Relaxed structures: La2MnIr3P4

In La2MnIr3P4, every Ir atom was replaced by Co or Pd. Each began in the structure of La2MnIr3P4, and the atoms and the lattice relaxed within its symmetry.

La2MnIr3P4 (P-4m2), relaxed in PBEsol (our DFT code):
{"group": "P-4m2", "cell": {"a": 4.161, "c": 9.451}, "sites": [["Ir", "1b", 0.5, 0.5, 0], ["Ir", "2g", 0, 0.5, 0.6152], ["La", "2g", 0, 0.5, 0.2563], ["Mn", "1a", 0, 0, 0], ["P", "1c", 0.5, 0.5, 0.5], ["P", "1d", 0, 0, 0.5], ["P", "2g", 0, 0.5, 0.8763]]}

La2MnIr3P4 (P-4m2), relaxed in SCAN+rVV10 (VASP):
{"group": "P-4m2", "cell": {"a": 4.153, "c": 9.467}, "sites": [["Ir", "1b", 0.5, 0.5, 0], ["Ir", "2g", 0, 0.5, 0.6137], ["La", "2g", 0, 0.5, 0.2564], ["Mn", "1a", 0, 0, 0], ["P", "1c", 0.5, 0.5, 0.5], ["P", "1d", 0, 0, 0.5], ["P", "2g", 0, 0.5, 0.8772]]}

La2MnIr3P4 (P-4m2), relaxed in HISS (our DFT code):
{"group": "P-4m2", "cell": {"a": 4.171, "c": 9.42}, "sites": [["Ir", "1b", 0.5, 0.5, 0], ["Ir", "2g", 0, 0.5, 0.6117], ["La", "2g", 0, 0.5, 0.257], ["Mn", "1a", 0, 0, 0], ["P", "1c", 0.5, 0.5, 0.5], ["P", "1d", 0, 0, 0.5], ["P", "2g", 0, 0.5, 0.8812]]}

La2MnIr3P4 (P-4m2), relaxed in HSE06 (our DFT code):
{"group": "P-4m2", "cell": {"a": 4.176, "c": 9.467}, "sites": [["Ir", "1b", 0.5, 0.5, 0], ["Ir", "2g", 0, 0.5, 0.6124], ["La", "2g", 0, 0.5, 0.2571], ["Mn", "1a", 0, 0, 0], ["P", "1c", 0.5, 0.5, 0.5], ["P", "1d", 0, 0, 0.5], ["P", "2g", 0, 0.5, 0.8797]]}

La2MnCo3P4 (P-4m2), relaxed in r2SCAN (our DFT code):
{"group": "P-4m2", "cell": {"a": 4.009, "c": 9.374}, "sites": [["Co", "1b", 0.5, 0.5, 0], ["Co", "2g", 0, 0.5, 0.6077], ["La", "2g", 0, 0.5, 0.2593], ["Mn", "1a", 0, 0, 0], ["P", "1c", 0.5, 0.5, 0.5], ["P", "1d", 0, 0, 0.5], ["P", "2g", 0, 0.5, 0.8786]]}

La2MnCo3P4 (P-4m2), relaxed in SCAN+rVV10 (VASP):
{"group": "P-4m2", "cell": {"a": 3.983, "c": 9.326}, "sites": [["Co", "1b", 0.5, 0.5, 0], ["Co", "2g", 0, 0.5, 0.6092], ["La", "2g", 0, 0.5, 0.2591], ["Mn", "1a", 0, 0, 0], ["P", "1c", 0.5, 0.5, 0.5], ["P", "1d", 0, 0, 0.5], ["P", "2g", 0, 0.5, 0.878]]}

La2MnCo3P4 (P-4m2), relaxed in HISS (our DFT code):
{"group": "P-4m2", "cell": {"a": 3.983, "c": 9.287}, "sites": [["Co", "1b", 0.5, 0.5, 0], ["Co", "2g", 0, 0.5, 0.6041], ["La", "2g", 0, 0.5, 0.2602], ["Mn", "1a", 0, 0, 0], ["P", "1c", 0.5, 0.5, 0.5], ["P", "1d", 0, 0, 0.5], ["P", "2g", 0, 0.5, 0.8841]]}

La2MnCo3P4 (P-4m2), relaxed in HSE06 (our DFT code):
{"group": "P-4m2", "cell": {"a": 3.99, "c": 9.319}, "sites": [["Co", "1b", 0.5, 0.5, 0], ["Co", "2g", 0, 0.5, 0.6057], ["La", "2g", 0, 0.5, 0.2599], ["Mn", "1a", 0, 0, 0], ["P", "1c", 0.5, 0.5, 0.5], ["P", "1d", 0, 0, 0.5], ["P", "2g", 0, 0.5, 0.8815]]}

La2MnPd3P4 (P-4m2), spin-polarized, not the ground state, relaxed in r2SCAN (our DFT code):
{"group": "P-4m2", "cell": {"a": 4.324, "c": 9.731}, "sites": [["La", "2g", 0, 0.5, 0.2622], ["Mn", "1a", 0, 0, 0], ["P", "1c", 0.5, 0.5, 0.5], ["P", "1d", 0, 0, 0.5], ["P", "2g", 0, 0.5, 0.8655], ["Pd", "1b", 0.5, 0.5, 0], ["Pd", "2g", 0, 0.5, 0.6112]]}

La2MnPd3P4 (P-4m2), spin-polarized, not the ground state, relaxed in SCAN+rVV10 (VASP):
{"group": "P-4m2", "cell": {"a": 4.29, "c": 9.677}, "sites": [["La", "2g", 0, 0.5, 0.2611], ["Mn", "1a", 0, 0, 0], ["P", "1c", 0.5, 0.5, 0.5], ["P", "1d", 0, 0, 0.5], ["P", "2g", 0, 0.5, 0.8658], ["Pd", "1b", 0.5, 0.5, 0], ["Pd", "2g", 0, 0.5, 0.6117]]}

La2MnPd3P4 (P-4m2), spin-polarized, not the ground state, relaxed in HISS (our DFT code) (doubtful):
{"group": "P-4m2", "cell": {"a": 4.296, "c": 9.841}, "sites": [["La", "2g", 0, 0.5, 0.2648], ["Mn", "1a", 0, 0, 0], ["P", "1c", 0.5, 0.5, 0.5], ["P", "1d", 0, 0, 0.5], ["P", "2g", 0, 0.5, 0.8599], ["Pd", "1b", 0.5, 0.5, 0], ["Pd", "2g", 0, 0.5, 0.6083]]}

La2MnPd3P4 (P-4m2), spin-polarized, not the ground state, relaxed in HSE06 (our DFT code) (doubtful):
{"group": "P-4m2", "cell": {"a": 4.3, "c": 9.808}, "sites": [["La", "2g", 0, 0.5, 0.264], ["Mn", "1a", 0, 0, 0], ["P", "1c", 0.5, 0.5, 0.5], ["P", "1d", 0, 0, 0.5], ["P", "2g", 0, 0.5, 0.8619], ["Pd", "1b", 0.5, 0.5, 0], ["Pd", "2g", 0, 0.5, 0.6102]]}

La2MnCo3P4 (P-4m2), held on the lattice of La2MnIr3P4, spin-polarized, relaxed in PBEsol (our DFT code):
{"group": "P-4m2", "cell": {"a": 4.161, "c": 9.451}, "sites": [["Co", "1b", 0.5, 0.5, 0], ["Co", "2g", 0, 0.5, 0.6033], ["La", "2g", 0, 0.5, 0.2627], ["Mn", "1a", 0, 0, 0], ["P", "1c", 0.5, 0.5, 0.5], ["P", "1d", 0, 0, 0.5], ["P", "2g", 0, 0.5, 0.8637]]}

La2MnCo3P4 (P-4m2), held on the lattice of La2MnIr3P4, spin-polarized, relaxed in r2SCAN (our DFT code) (doubtful):
{"group": "P-4m2", "cell": {"a": 4.198, "c": 9.523}, "sites": [["Co", "1b", 0.5, 0.5, 0], ["Co", "2g", 0, 0.5, 0.6], ["La", "2g", 0, 0.5, 0.267], ["Mn", "1a", 0, 0, 0], ["P", "1c", 0.5, 0.5, 0.5], ["P", "1d", 0, 0, 0.5], ["P", "2g", 0, 0.5, 0.8551]]}

La2MnCo3P4 (P-4m2), held on the lattice of La2MnIr3P4, spin-polarized, relaxed in SCAN+rVV10 (VASP) (doubtful):
{"group": "P-4m2", "cell": {"a": 4.152, "c": 9.468}, "sites": [["Co", "1b", 0.5, 0.5, 0], ["Co", "2g", 0, 0.5, 0.6008], ["La", "2g", 0, 0.5, 0.2656], ["Mn", "1a", 0, 0, 0], ["P", "1c", 0.5, 0.5, 0.5], ["P", "1d", 0, 0, 0.5], ["P", "2g", 0, 0.5, 0.856]]}

La2MnCo3P4 (P-4m2), held on the lattice of La2MnIr3P4, spin-polarized, relaxed in HISS (our DFT code) (doubtful):
{"group": "P-4m2", "cell": {"a": 4.171, "c": 9.421}, "sites": [["Co", "1b", 0.5, 0.5, 0], ["Co", "2g", 0, 0.5, 0.5945], ["La", "2g", 0, 0.5, 0.2781], ["Mn", "1a", 0, 0, 0], ["P", "1c", 0.5, 0.5, 0.5], ["P", "1d", 0, 0, 0.5], ["P", "2g", 0, 0.5, 0.8443]]}

La2MnCo3P4 (P-4m2), held on the lattice of La2MnIr3P4, spin-polarized, relaxed in HSE06 (our DFT code) (doubtful):
{"group": "P-4m2", "cell": {"a": 4.176, "c": 9.468}, "sites": [["Co", "1b", 0.5, 0.5, 0], ["Co", "2g", 0, 0.5, 0.5961], ["La", "2g", 0, 0.5, 0.2752], ["Mn", "1a", 0, 0, 0], ["P", "1c", 0.5, 0.5, 0.5], ["P", "1d", 0, 0, 0.5], ["P", "2g", 0, 0.5, 0.8456]]}
